Relaxed structures: UCd2O5

In UCd2O5, one O atom in 20 (site 2 of 3) was replaced by N or Se. All runs used one cell of 32 atoms, in which the atoms and the lattice relaxed.

N substituting for O (site 2 of 3) in UCd2O5 (C2/c), 1 in 20, spin-polarized, relaxed in PBEsol:
32
Lattice="5.7463 -2.7048 -0.0764 2.9324 2.7553 7.2964 -2.8762 -5.4953 7.3745" pbc="T T T"
O 5.024 -3.741 1.767
O 2.729 -1.945 2.626
N 5.366 -0.924 3.256
U 4.295 -2.725 3.613
O 3.263 -4.431 3.961
O 0.141 -0.74 4.684
O 3.556 -1.741 5.449
Cd 5.264 -0.01 5.358
Cd 1.979 -5.497 5.49
Cd -0.538 -2.748 5.501
Cd 2.033 -0.002 5.485
O 7.123 -0.739 6.228
O 1.316 -3.527 6.292
O 3.995 1.031 6.932
O 3.955 -4.443 7.002
U 2.887 -2.737 7.3
U 2.958 2.739 7.298
O 1.828 -6.535 7.624
O 1.837 -1.029 7.62
O 4.462 -1.93 8.297
O -1.26 -4.772 8.392
Cd 3.83 -5.467 9.139
O 2.162 -3.715 9.134
Cd 6.336 -2.663 9.074
Cd 3.8 0.032 9.087
Cd 0.619 -5.467 9.213
O 5.671 -4.619 9.901
O 2.553 -1.008 10.651
U 1.481 -2.703 10.986
O 0.395 -4.411 11.312
O 3.034 -3.47 12.003
O 0.777 -1.702 12.836

Se substituting for O (site 2 of 3) in UCd2O5 (C2/c), 1 in 20, relaxed in PBEsol:
32
Lattice="5.7209 -2.6702 -0.103 2.9463 2.8559 7.3123 -2.9989 -5.6516 7.4174" pbc="T T T"
U 0.069 -0.008 0.079
O 4.989 -3.732 1.868
O 2.745 -1.999 2.576
Se 5.944 -0.856 3.422
U 4.117 -2.91 3.675
O 2.987 -4.598 3.853
O 5.648 -3.626 4.695
O 3.342 -1.777 5.356
Cd 1.865 0.108 5.357
Cd 1.86 -5.557 5.545
Cd -0.693 -2.991 5.487
Cd 5.254 0.234 5.64
O 1.171 -3.558 6.372
O 7.148 -0.65 6.408
O 3.795 -4.397 6.815
O 4.005 1.1 7.127
U 2.73 -2.665 7.276
O 1.723 -0.921 7.534
O 1.775 -6.599 7.682
O 4.355 -1.868 8.202
O -1.256 -4.892 8.311
Cd 3.901 -5.39 8.748
Cd 6.244 -2.607 9.015
O 2.139 -3.653 9.135
Cd 3.761 0.044 9.2
Cd 0.591 -5.573 9.331
O -0.071 -1.959 9.895
O 2.479 -1.024 10.672
U 1.396 -2.74 11.011
O 0.345 -4.474 11.385
O 2.883 -3.401 12.168
O 0.614 -1.783 12.875
